Orthorhombic TiTaCo4Ni2 from first principles

This crystal was derived from TiTaCo4Pt2 (Pmm2; itself made from TiCo3 by substitution) by replacing Pt by Ni.

How was it computed?
We optimised the atoms and lattice with plane-wave PBEsol in VASP, keeping the symmetry. For comparison we relaxed it with the machine-learned potential PET-OMat-S.

Computing times, on virtual CPUs of a shared AMD EPYC server
Method | k-points | One run
PBEsol (VASP) | 9×9×5 | not given
r2SCAN (our DFT code) | 9×9×5 | 2.8 min on 1 CPU
PET-OMat-S | n/a | under 1 s on 1 CPU
PBEsol+DMFT (w2dynamics) | 10×10×6 | not given
One run is the wall time to compute the 8-atom cell from scratch, at fixed geometry with those k-points, plus any analysis of its bands, orbitals and charges, which differs between methods. DMFT's k-points and times are for primitive cells, which can have fewer atoms, and one run covers its bands and all the iterations of its loop.

The anisotropy is the energy with the spins across an axis, as a mean over such directions, less that with them along it. Here that axis is the orthorhombic axis of 7.06 Å. It is the spin-orbit part alone, with no dipolar or shape energy, for a perfectly ordered crystal at 0 K, from the magnetic force theorem on a finer k-mesh than the one listed (in the first method, 18×18×9). In tests on 17 metals, PBEsol gave the measured sign for 16, but came within a factor of two for only 10. Bulk TiTaCo4Ni2 was computed with parallel spins. At its relaxed geometry under PBEsol, one antiparallel start ends within 15 meV per magnetic atom, so the true order is left open.

Where are the atoms?
The crystal is orthorhombic (Pmm2). Its primitive cell in POSCAR format:
TiTaCo4Ni2
1.0
3.6167 0 0
0 3.5736 0
0 0 7.0579
Ti Co Ta Ni
1 4 1 2
Direct
0 0 0.4965
0.5 0 0.2539
0 0.5 0.2535
0.5 0.5 0.5005
0 0.5 0.7448
0 0 0.0037
0.5 0.5 0.9999
0.5 0 0.7472

What is known of its stability?
At 0 K, PBEsol in our DFT code finds no imaginary vibration at the zone centre.

What does the calculation predict?
Method | Formation energy (eV/atom) | Spin moment per atom (μB) | Volume per atom (Å³) | Magnetocrystalline anisotropy (positive for an easy axis), in meV/atom
PBEsol | −0.333 | 0.28 | 11.40 | −0.012
PET-OMat-S | −0.308 | n/a | 11.81 | n/a

It has no band gap in PBEsol, and the states at the Fermi level are mainly Co d. LDA in our DFT code disagrees on the spin moment per atom, giving 0.00 μB. The hybrid HSE06 in our DFT code has no result, as its electronic state failed the program's own checks. The hybrid HSEsol in our DFT code has no result, as its electronic state failed the program's own checks. Dynamical mean-field theory (PBEsol+DMFT in w2dynamics; U = 7.3 eV and J = 0.88 eV on Co d; U = 8.5 eV and J = 0.93 eV on Ni d; U = 3.7 eV and J = 0.57 eV on Ti d) describes the paramagnet at 600 K. Such results depend on U and J. The paramagnet is a Fermi liquid. It has a mass enhancement of 1.5 and no large unscreened d moment.